Computed properties of InGa5Al2As8 (Cm)

This crystal was built from InGa5Al2N8 (Cm; itself made from GaN by substitution) by replacing N by As.

The geometry is from PBE (VASP, 520 eV cutoff) under symmetry constraints. Single-point runs followed with the hybrid HSE06@PBE (GPAW). Values from the machine-learned potential PET-MAD-S 1.6 follow a separate relaxation.

Computing times, on virtual CPUs of a shared server
Method | k-points | One run
PBE (VASP) | 6×4×6 | not given
r2SCAN (GPAW) | 6×4×6 | 43 min on 8 CPUs
HSE06@PBE (GPAW) | 4×2×4 | 16 min on 8 CPUs
PET-MAD-S 1.6 | n/a | under 1 s on 1 CPU
One run is the wall time to compute the 16-atom cell from scratch, at fixed geometry with those k-points, plus any analysis of its bands, orbitals and charges, which differs between methods.

The crystal is monoclinic, Cm (No. 8), with a = 27.868 Å, b = 4.092 Å, c = 7.079 Å, β = 104.7°. Its sites are As 2a (0.2761, 0, 0.943), 2a (0.9100, 0, 0.258), 2a (0.7818, 0, 0.449), 2a (0.4080, 0, 0.726), 2a (0.5316, 0, 0.198), 2a (0.1554, 0, 0.486), 2a (0.0329, 0, 0.700), 2a (0.6552, 0, 0.991); Al 2a (0.8753, 0, 0.542), 2a (0.6243, 0, 0.291); Ga 2a (0.7478, 0, 0.084), 2a (0.2486, 0, 0.579), 2a (0.0019, 0, 0.337), 2a (0.1257, 0, 0.792), 2a (0.5010, 0, 0.832); In 2a (0.3744, 0, 0.040).

Property | Method and value
Band gap (eV) | PBE gives 0.19, HSE06@PBE gives 0.85
Formation energy (eV/atom) | PBE gives −0.347, PET-MAD-S 1.6 gives −0.457
Volume per atom (Å³) | PBE gives 24.40, PET-MAD-S 1.6 gives 23.54
Bulk modulus (GPa) | PET-MAD-S 1.6 gives 64

The PBE gap is so narrow that the bands may be crossed or inverted. The tight-binding model GFN1-xTB has no result, as it failed a test of convergence.

At 0 K, PET-MAD-S 1.6 finds no imaginary vibration in a supercell of 64 atoms.